Relaxed structures: Li3Cr2Zn3

Biaxial strain was applied to Li3Cr2Zn3 in the (001) plane. Positive strain is tensile. The atoms and the rest of the lattice relaxed, so that the only stress is the imposed one.

Li3Cr2Zn3 (P4mm), +0.5% biaxial strain in the (001) plane, spin-polarized, relaxed in PBE (VASP):
{"group": "P4mm", "cell": {"a": 4.018, "c": 7.857}, "sites": [["Cr", "1a", 0, 0, 0.5207], ["Cr", "1a", 0, 0, 0.9756], ["Li", "1b", 0.5, 0.5, 0.9804], ["Li", "2c", 0, 0.5, 0.2584], ["Zn", "1b", 0.5, 0.5, 0.5096], ["Zn", "2c", 0, 0.5, 0.7485]]}

Li3Cr2Zn3 (P4mm), +1% biaxial strain in the (001) plane, spin-polarized, relaxed in PBE (VASP):
{"group": "P4mm", "cell": {"a": 4.038, "c": 7.798}, "sites": [["Cr", "1a", 0, 0, 0.5208], ["Cr", "1a", 0, 0, 0.9755], ["Li", "1b", 0.5, 0.5, 0.98], ["Li", "2c", 0, 0.5, 0.2585], ["Zn", "1b", 0.5, 0.5, 0.5099], ["Zn", "2c", 0, 0.5, 0.7484]]}

Li3Cr2Zn3 (P4mm), +1.5% biaxial strain in the (001) plane, spin-polarized, relaxed in PBE (VASP):
{"group": "P4mm", "cell": {"a": 4.058, "c": 7.733}, "sites": [["Cr", "1a", 0, 0, 0.5209], ["Cr", "1a", 0, 0, 0.9755], ["Li", "1b", 0.5, 0.5, 0.9798], ["Li", "2c", 0, 0.5, 0.2586], ["Zn", "1b", 0.5, 0.5, 0.5101], ["Zn", "2c", 0, 0.5, 0.7483]]}

Li3Cr2Zn3 (P4mm), +1.5% biaxial strain in the (001) plane, other dimensions held, spin-polarized, relaxed in PBE (VASP):
{"group": "P4mm", "cell": {"a": 4.058, "c": 7.914}, "sites": [["Cr", "1a", 0, 0, 0.5235], ["Cr", "1a", 0, 0, 0.9724], ["Li", "1b", 0.5, 0.5, 0.9784], ["Li", "2c", 0, 0.5, 0.2592], ["Zn", "1b", 0.5, 0.5, 0.5113], ["Zn", "2c", 0, 0.5, 0.748]]}
